Relaxed structures: MnFeNi2

In MnFeNi2, every Ni atom was replaced by Co, Pd or Pt. Each began in the structure of MnFeNi2, and the atoms and the lattice relaxed within its symmetry.

MnFePd2 (Pmmm), spin-polarized, not the ground state, relaxed in PBE (VASP):
{"group": "Pmmm", "cell": {"a": 2.809, "b": 3.646, "c": 5.651}, "sites": [["Fe", "1a", 0, 0, 0], ["Mn", "1c", 0, 0, 0.5], ["Pd", "2t", 0.5, 0.5, 0.2456]]}

MnFePt2 (Pmmm), spin-polarized, not the ground state, relaxed in PBE (VASP):
{"group": "Pmmm", "cell": {"a": 2.803, "b": 3.678, "c": 5.625}, "sites": [["Fe", "1a", 0, 0, 0], ["Mn", "1c", 0, 0, 0.5], ["Pt", "2t", 0.5, 0.5, 0.2466]]}

MnFePd2 (Pmmm), held on the lattice of MnFeNi2, spin-polarized, relaxed in PBE (VASP):
{"group": "Pmmm", "cell": {"a": 2.628, "b": 3.424, "c": 5.268}, "sites": [["Fe", "1a", 0, 0, 0], ["Mn", "1c", 0, 0, 0.5], ["Pd", "2t", 0.5, 0.5, 0.2476]]}
